Hg2Ge2PAs3 (Pc)

Hg2Ge2PAs3 was derived from Hg2Ge2PAs3 (C2) by rearranging the P and As atoms into a pattern of space group Pc.

The geometry is from r2SCAN (VASP, 500 eV cutoff) under symmetry constraints. Values from the machine-learned potential SevenNet-l3i5 follow a separate relaxation.

Computing times, on virtual CPUs of a shared Intel Xeon server
Method | k-points | One run
r2SCAN (VASP) | 4×4×3 | not given
r2SCAN (GPAW) | 4×4×3 | 20 min on 8 CPUs
mBEEF (VASP) | 4×4×3 | not given
ωB97X (VASP) | 2×2×2 | not given
HSE06 (VASP) | 2×2×2 | not given
SevenNet-l3i5 | n/a | under 1 s on 1 CPU
One run is the wall time to compute the 16-atom cell from scratch, at fixed geometry with those k-points, plus any analysis of its bands, orbitals and charges, which differs between methods.

The formation energy's elemental references include orthorhombic P.

Method | Formation energy (eV/atom) | Volume per atom (Å³) | Bulk modulus (GPa)
r2SCAN | 0.004 | 24.65 | n/a
SevenNet-l3i5 | 0.037 | 25.77 | 59

It has no band gap in r2SCAN.

At 0 K, SevenNet-l3i5 finds no imaginary vibration at the zone centre.

Monoclinic, Pc (No. 7), with a = 6.985 Å, b = 8.383 Å, c = 7.031 Å, β = 106.7°
P 2a (0.615, 0.359, 0.115)
As 2a (0.119, 0.141, 0.123), 2a (0.145, 0.611, 0.147), 2a (0.651, 0.116, 0.646)
Ge 2a (0.263, 0.376, 0.010), 2a (0.754, 0.129, 0.011)
Hg 2a (0.260, 0.123, 0.512), 2a (0.749, 0.389, 0.492)

Ge has 3 As at 2.44 to 2.46 and 1 P at 2.36 to 2.37 Å.